Orthorhombic SrCaCuGa from first principles

SrCaCuGa was built from SrCaPdGa (Amm2) by replacing Pd by Cu.

r2SCAN: meta-GGA DFT (our DFT code), gave the structure
PBEsol: plane-wave DFT (our DFT code), relaxed for itself

Computing times, on virtual CPUs of a shared AMD EPYC server
Method | k-points | One run
r2SCAN (our DFT code) | 8×8×8 | 70 s on 1 CPU
PBEsol (our DFT code) | 8×8×8 | 47 s on 1 CPU
rMS-RPBEl (VASP) | 8×8×8 | not given
SCAN (GPAW) | 8×8×8 | not given
HSE06 (our DFT code) | 7×7×7 | 64 s on 4 CPUs
HISS (our DFT code) | 7×7×7 | 64 s on 4 CPUs
One run is the wall time to compute the 4-atom cell from scratch, at fixed geometry with those k-points, plus any analysis of its bands, orbitals and charges, which differs between methods.

The plasma energy is the unscreened one, from the bands' slopes on the Fermi surface, which was sampled on a fine grid of its own, and not on the k-mesh. It is not the plasmon's energy, which is shifted by transitions between bands. Among metals that have been measured, Drude fits to optical data mostly come within 10% of such values for simple and noble metals. They are up to about 40% lower for transition metals and their compounds, and lower still for strongly correlated ones. The mean over directions is a root mean square. The resistivity is only the part that phonons cause in a perfect, ordered crystal, by the Boltzmann equation with harmonic phonons and no thermal expansion. In tests, half of 74 compounds measured 1.1 to 2 times r2SCAN's value, or 1.2 to 2.1 times PBEsol's, in part from their defects. A quarter measured more, carbides often several times as much, and a few about a third less than was computed. The mean over directions is the inverse of the mean conductivity, and is near a polycrystal's value.

The crystal is orthorhombic (Amm2). Its primitive cell in POSCAR format:
SrCaCuGa
1.0
4.3731 0 0
0 2.2523 5.6294
0 -2.2523 5.6294
Ca Ga Sr Cu
1 1 1 1
Direct
0.5 0.717 0.717
0 0.296 0.296
0 0.0006 0.0006
0.5 0.3953 0.3953

Method | Formation energy (eV/atom) | Volume per atom (Å³) | Resistivity from phonons at 300 K (mean over directions), in μΩ cm | Drude plasma energy (mean over directions), in eV
r2SCAN | −0.259 | 27.72 | 33.6 | 4.29
PBEsol | −0.228 | 26.71 | 30.1 | 4.23

It has no band gap in r2SCAN. It has none in HSE06 or HISS either.

At 0 K, r2SCAN finds no imaginary vibration in a supercell of 108 atoms.